Monoclinic BaSr2CaSe4 from first principles

The starting structure is a calculated one from the Alexandria database (agm004824666).

How was it computed?
The geometry is from HSE06 (our DFT code, 420 eV cutoff) under symmetry constraints. Values from r2SCAN (our DFT code) and the machine-learned potential PET-OMAD-S+D3(BJ) follow a separate relaxation.

Computing times, on virtual CPUs of a shared AMD EPYC server
Method | k-points | One run
HSE06 (our DFT code) | 3×6×3 | 66 s on 2 CPUs
r2SCAN (our DFT code) | 3×6×3 | 55 s on 1 CPU
GLLB-SC (GPAW) | 3×6×3 | not given
mBEEF (VASP) | 3×6×3 | not given
DD-RSH-CAM (VASP) | 2×3×2 | not given
PET-OMAD-S+D3(BJ) | n/a | under 1 s on 1 CPU
One run is the wall time to compute the 8-atom cell from scratch, at fixed geometry with those k-points, plus any analysis of its bands, orbitals and charges, which differs between methods. One run of DD-RSH-CAM (VASP) leaves out the run for its permittivity.

What does the calculation predict?
Property | HSE06 | r2SCAN | PET-OMAD-S+D3(BJ)
Band gap (eV) | 2.94 | 2.50 | n/a
Formation energy (eV/atom) | −2.222 | −2.329 | −2.072
Volume per atom (Å³) | 31.18 | 31.24 | 28.92
Bulk modulus (GPa) | n/a | n/a | 49
Harmonic-mean hole mass (m_e) | n/a | 0.47 | n/a
Shear modulus (GPa) | n/a | n/a | 29

In HSE06 the gap is direct. GLLB-SC in the program GPAW disagrees on the band gap, giving 4.15 eV.

What is known of its stability?
At 0 K, HSE06 finds no imaginary vibration at the zone centre.

Where are the atoms?
data_BaSr2CaSe4
_symmetry_space_group_name_H-M 'P2/m'
_symmetry_Int_Tables_number 10
_cell_length_a 7.707
_cell_length_b 4.45
_cell_length_c 7.713
_cell_angle_alpha 90
_cell_angle_beta 109.43
_cell_angle_gamma 90
loop_
_atom_site_label
_atom_site_fract_x
_atom_site_fract_y
_atom_site_fract_z
Ca1 0 0.5 0.5
Se1 0.2465 0 0.7377
Se2 0.2549 0.5 0.2634
Sr1 0.5 0.5 0
Sr2 0.5 0 0.5
Ba1 0 0 0

Ba has 6 Se at 3.20 to 3.21 Å; Sr has 6 Se at 3.09 to 3.20 Å; Ca has 6 Se at 3.09 to 3.10 Å.